Relaxed structures: LaScRhSi2

In LaScRhSi2, every Rh atom was replaced by Cu, Pt or Au. Each began in the structure of LaScRhSi2, and the atoms and the lattice relaxed within its symmetry.

LaScCuSi2 (I-4m2), relaxed in PBEsol:
{"group": "I-4m2", "cell": {"a": 4.213, "c": 10.863}, "sites": [["Cu", "2d", 0, 0.5, 0.75], ["La", "2a", 0, 0, 0], ["Sc", "2c", 0, 0.5, 0.25], ["Si", "4e", 0, 0, 0.3891]]}

LaScPtSi2 (I-4m2), relaxed in PBEsol:
{"group": "I-4m2", "cell": {"a": 4.224, "c": 10.764}, "sites": [["La", "2a", 0, 0, 0], ["Pt", "2d", 0, 0.5, 0.75], ["Sc", "2c", 0, 0.5, 0.25], ["Si", "4e", 0, 0, 0.3892]]}

LaScAuSi2 (I-4m2), relaxed in PBEsol:
{"group": "I-4m2", "cell": {"a": 4.277, "c": 10.969}, "sites": [["Au", "2d", 0, 0.5, 0.75], ["La", "2a", 0, 0, 0], ["Sc", "2c", 0, 0.5, 0.25], ["Si", "4e", 0, 0, 0.3915]]}
